Relaxed structures: H2CdO2

Sheets with different numbers of (0001) layers were taken from layered H2CdO2, stacked as in the bulk. Each sheet stands free in vacuum, and its atoms and in-plane lattice relaxed.

A sheet of H2CdO2 (P-3m1), 1 layer, relaxed in rev-vdW-DF2 (VASP):
5
Lattice="3.5416 0 0 -1.7708 3.0671 0 0 0 17.1789" pbc="T T F"
H 1.771 1.022 6.51
O 1.771 1.022 7.483
Cd 0 0 8.589
O 0 2.045 9.696
H 0 2.045 10.669

A sheet of H2CdO2 (P-3m1), 2 layers, relaxed in rev-vdW-DF2 (VASP):
10
Lattice="3.5406 0 0 -1.7703 3.0662 0 0 0 21.7894" pbc="T T F"
H 1.77 1.022 6.488
O 1.77 1.022 7.461
Cd 0 0 8.568
O 0 2.044 9.684
H 0 2.044 10.663
H 1.77 1.022 11.127
O 1.77 1.022 12.106
Cd 0 0 13.221
O 0 2.044 14.328
H 0 2.044 15.302

A sheet of H2CdO2 (P-3m1), 3 layers, relaxed in rev-vdW-DF2 (VASP):
15
Lattice="3.5422 0 0 -1.7711 3.0676 0 0 0 26.4" pbc="T T F"
H 1.771 1.023 6.488
O 1.771 1.023 7.461
Cd 0 0 8.567
O 0 2.045 9.68
H 0 2.045 10.66
H 1.771 1.023 11.108
O 1.771 1.023 12.087
Cd 0 0 13.2
O 0 2.045 14.313
H 0 2.045 15.292
H 1.771 1.023 15.74
O 1.771 1.023 16.72
Cd 0 0 17.833
O 0 2.045 18.939
H 0 2.045 19.912
